Relaxed structures: SiC

Films of SiC with (10-10) faces were cut to different thicknesses. Hydrogen caps every broken bond. The in-plane lattice was held at the bulk's, and all atoms relaxed.

The (10-10) surface of SiC (P63mc), 5.3 Å film, hydrogen-capped, relaxed in LDA (GPAW):
24
Lattice="3.0629 0 0 0 10.0273 0 0 0 20.2282" pbc="T T F"
H 0 0.103 6.506
H 0 2.87 6.878
H 1.531 7.687 7.386
H 1.531 5.374 7.768
Si 0 0.62 7.92
C 0 2.497 7.92
Si 1.531 3.135 8.772
C 1.531 5.002 8.814
Si 1.531 8.16 8.818
C 1.531 10.025 8.798
Si 0 5.648 9.661
C 0 7.527 9.682
C 1.531 2.514 10.546
Si 1.531 0.634 10.567
Si 0 3.147 11.41
C 0 5.011 11.43
C 0 10.016 11.414
Si 0 8.149 11.457
Si 1.531 5.634 12.308
C 1.531 7.511 12.308
H 0 0.36 12.46
H 0 2.674 12.842
H 1.531 7.884 13.35
H 1.531 5.116 13.723

The (10-10) surface of SiC (P63mc), 8.0 Å film, hydrogen-capped, relaxed in LDA (GPAW):
32
Lattice="3.0629 0 0 0 10.0273 0 0 0 22.903" pbc="T T F"
H 0 0.106 6.513
H 0 2.873 6.892
H 1.531 7.685 7.389
H 1.531 5.371 7.783
Si 0 0.622 7.928
C 0 2.498 7.933
Si 1.531 3.134 8.787
C 1.531 5.001 8.829
Si 1.531 8.157 8.822
C 1.531 10.022 8.803
Si 0 5.645 9.677
C 0 7.526 9.687
Si 1.531 0.625 10.572
C 1.531 2.51 10.559
Si 0 3.133 11.443
C 0 5.012 11.446
Si 0 8.147 11.46
C 0 10.026 11.456
Si 1.531 5.639 12.331
C 1.531 7.524 12.344
Si 0 0.631 13.226
C 0 2.512 13.216
Si 1.531 3.143 14.081
C 1.531 5.009 14.1
Si 1.531 8.148 14.116
C 1.531 10.014 14.074
Si 0 5.636 14.975
C 0 7.511 14.97
H 1.531 0.357 15.12
H 1.531 2.671 15.514
H 0 7.887 16.011
H 0 5.119 16.39

The (10-10) surface of SiC (P63mc), 10.7 Å film, hydrogen-capped, relaxed in LDA (GPAW):
40
Lattice="3.0629 0 0 0 10.0273 0 0 0 25.5777" pbc="T T F"
H 0 0.106 6.523
H 0 2.874 6.903
H 1.531 7.686 7.397
H 1.531 5.371 7.795
Si 0 0.622 7.937
C 0 2.497 7.944
Si 1.531 3.133 8.799
C 1.531 5 8.841
Si 1.531 8.156 8.83
C 1.531 10.022 8.813
Si 0 5.643 9.689
C 0 7.525 9.694
Si 1.531 0.626 10.582
C 1.531 2.51 10.571
Si 0 3.132 11.456
C 0 5.012 11.459
Si 0 8.145 11.466
C 0 10.024 11.464
Si 1.531 5.637 12.344
C 1.531 7.524 12.35
Si 0 0.623 13.234
C 0 2.51 13.228
Si 1.531 3.131 14.111
C 1.531 5.01 14.113
Si 1.531 8.146 14.121
C 1.531 10.026 14.119
Si 0 5.64 14.996
C 0 7.524 15.007
Si 1.531 0.63 15.889
C 1.531 2.511 15.884
Si 0 3.143 16.748
C 0 10.013 16.737
C 0 5.008 16.765
Si 0 8.147 16.779
Si 1.531 5.636 17.64
C 1.531 7.511 17.634
H 0 0.357 17.783
H 0 2.672 18.181
H 1.531 7.887 18.675
H 1.531 5.119 19.055
